Relaxed structures: Fe5Pt2PdNi2

The amount of Mo in Fe5Pt2PdNi2 was varied, by putting it in place of one Fe atom (next to 4 Fe and 8 Ni) in cells of 20 and 10 atoms. In each cell the atoms and the lattice relaxed.

Fe5Pt2PdNi2 (P4mm), spin-polarized, relaxed in PBEsol (VASP):
{"group": "P4mm", "cell": {"a": 2.623, "c": 17.993}, "sites": [["Fe", "1a", 0, 0, 0.194], ["Fe", "1a", 0, 0, 0.4052], ["Fe", "1a", 0, 0, 0.6165], ["Fe", "1a", 0, 0, 0.8003], ["Fe", "1a", 0, 0, 0.9839], ["Ni", "1b", 0.5, 0.5, 0.7089], ["Ni", "1b", 0.5, 0.5, 0.892], ["Pd", "1b", 0.5, 0.5, 0.0887], ["Pt", "1b", 0.5, 0.5, 0.2994], ["Pt", "1b", 0.5, 0.5, 0.5111]]}

Fe5Pt2PdNi2 (P4mm), spin-polarized, relaxed in SOGGA (VASP):
{"group": "P4mm", "cell": {"a": 2.615, "c": 17.927}, "sites": [["Fe", "1a", 0, 0, 0.1941], ["Fe", "1a", 0, 0, 0.4051], ["Fe", "1a", 0, 0, 0.6163], ["Fe", "1a", 0, 0, 0.8003], ["Fe", "1a", 0, 0, 0.9842], ["Ni", "1b", 0.5, 0.5, 0.7088], ["Ni", "1b", 0.5, 0.5, 0.8921], ["Pd", "1b", 0.5, 0.5, 0.0889], ["Pt", "1b", 0.5, 0.5, 0.2994], ["Pt", "1b", 0.5, 0.5, 0.5109]]}

Mo substituting for Fe (next to 4 Fe and 8 Ni) in Fe5Pt2PdNi2 (P4mm), 10% Mo, spin-polarized, relaxed in r2SCAN (VASP):
20
Lattice="-2.6635 2.6635 0 -2.6635 -2.6635 0 2.6635 0 18.3192" pbc="T T T"
Pd -1.332 -1.332 1.676
Pd -1.332 1.332 1.676
Fe -2.663 0 3.587
Fe 0 0 3.584
Pt -1.332 -1.332 5.485
Pt -1.332 1.332 5.485
Fe -2.663 0 7.399
Fe 0 0 7.396
Pt -1.332 -1.332 9.312
Pt -1.332 1.332 9.312
Fe -2.663 0 11.226
Fe 0 0 11.204
Ni -1.332 -1.332 12.919
Ni -1.332 1.332 12.919
Fe -2.663 0 14.662
Mo 0 0 14.657
Ni -1.332 -1.332 16.407
Ni -1.332 1.332 16.407
Fe -2.663 0 18.087
Fe 0 0 18.11

Mo substituting for Fe (next to 4 Fe and 8 Ni) in Fe5Pt2PdNi2 (P4mm), 10% Mo, spin-polarized, relaxed in PBEsol (VASP):
20
Lattice="-2.6246 2.6246 0 -2.6246 -2.6246 0 2.6246 0 18.1741" pbc="T T T"
Pd -1.312 -1.312 1.655
Pd -1.312 1.312 1.655
Fe -2.625 0 3.548
Fe 0 0 3.549
Pt -1.312 -1.312 5.441
Pt -1.312 1.312 5.441
Fe -2.625 0 7.341
Fe 0 0 7.342
Pt -1.312 -1.312 9.246
Pt -1.312 1.312 9.246
Fe -2.625 0 11.139
Fe 0 0 11.125
Ni -1.312 -1.312 12.827
Ni -1.312 1.312 12.827
Fe -2.625 0 14.546
Mo 0 0 14.544
Ni -1.312 -1.312 16.268
Ni -1.312 1.312 16.268
Fe -2.625 0 17.944
Fe 0 0 17.963

Mo substituting for Fe (next to 4 Fe and 8 Ni) in Fe5Pt2PdNi2 (P4mm), 10% Mo, spin-polarized, relaxed in SOGGA (VASP):
20
Lattice="-2.6163 2.6163 0 -2.6163 -2.6163 0 2.6163 0 18.1228" pbc="T T T"
Pd -1.308 -1.308 1.653
Pd -1.308 1.308 1.653
Fe -2.616 0 3.539
Fe 0 0 3.541
Pt -1.308 -1.308 5.425
Pt -1.308 1.308 5.425
Fe -2.616 0 7.32
Fe 0 0 7.32
Pt -1.308 -1.308 9.218
Pt -1.308 1.308 9.218
Fe -2.616 0 11.104
Fe 0 0 11.09
Ni -1.308 -1.308 12.788
Ni -1.308 1.308 12.788
Fe -2.616 0 14.505
Mo 0 0 14.503
Ni -1.308 -1.308 16.224
Ni -1.308 1.308 16.224
Fe -2.616 0 17.898
Fe 0 0 17.915

Mo substituting for Fe (next to 4 Fe and 8 Ni) in Fe5Pt2PdNi2 (P4mm), 20% Mo, spin-polarized, relaxed in r2SCAN (VASP):
10
Lattice="2.6736 0 0 0 2.6736 0 0 0 18.4523" pbc="T T T"
Pd 1.337 1.337 1.728
Fe 0 0 3.633
Pt 1.337 1.337 5.525
Fe 0 0 7.432
Pt 1.337 1.337 9.341
Fe 0 0 11.236
Ni 1.337 1.337 12.913
Mo 0 0 14.765
Ni 1.337 1.337 16.626
Fe 0 0 18.29

Mo substituting for Fe (next to 4 Fe and 8 Ni) in Fe5Pt2PdNi2 (P4mm), 20% Mo, spin-polarized, relaxed in PBEsol (VASP):
10
Lattice="2.6362 0 0 0 2.6362 0 0 0 18.3157" pbc="T T T"
Pd 1.318 1.318 1.714
Fe 0 0 3.599
Pt 1.318 1.318 5.483
Fe 0 0 7.377
Pt 1.318 1.318 9.273
Fe 0 0 11.151
Ni 1.318 1.318 12.816
Mo 0 0 14.658
Ni 1.318 1.318 16.504
Fe 0 0 18.16

Mo substituting for Fe (next to 4 Fe and 8 Ni) in Fe5Pt2PdNi2 (P4mm), 20% Mo, spin-polarized, relaxed in SOGGA (VASP):
10
Lattice="2.6281 0 0 0 2.6281 0 0 0 18.2614" pbc="T T T"
Pd 1.314 1.314 1.711
Fe 0 0 3.589
Pt 1.314 1.314 5.467
Fe 0 0 7.355
Pt 1.314 1.314 9.243
Fe 0 0 11.115
Ni 1.314 1.314 12.776
Mo 0 0 14.615
Ni 1.314 1.314 16.456
Fe 0 0 18.11
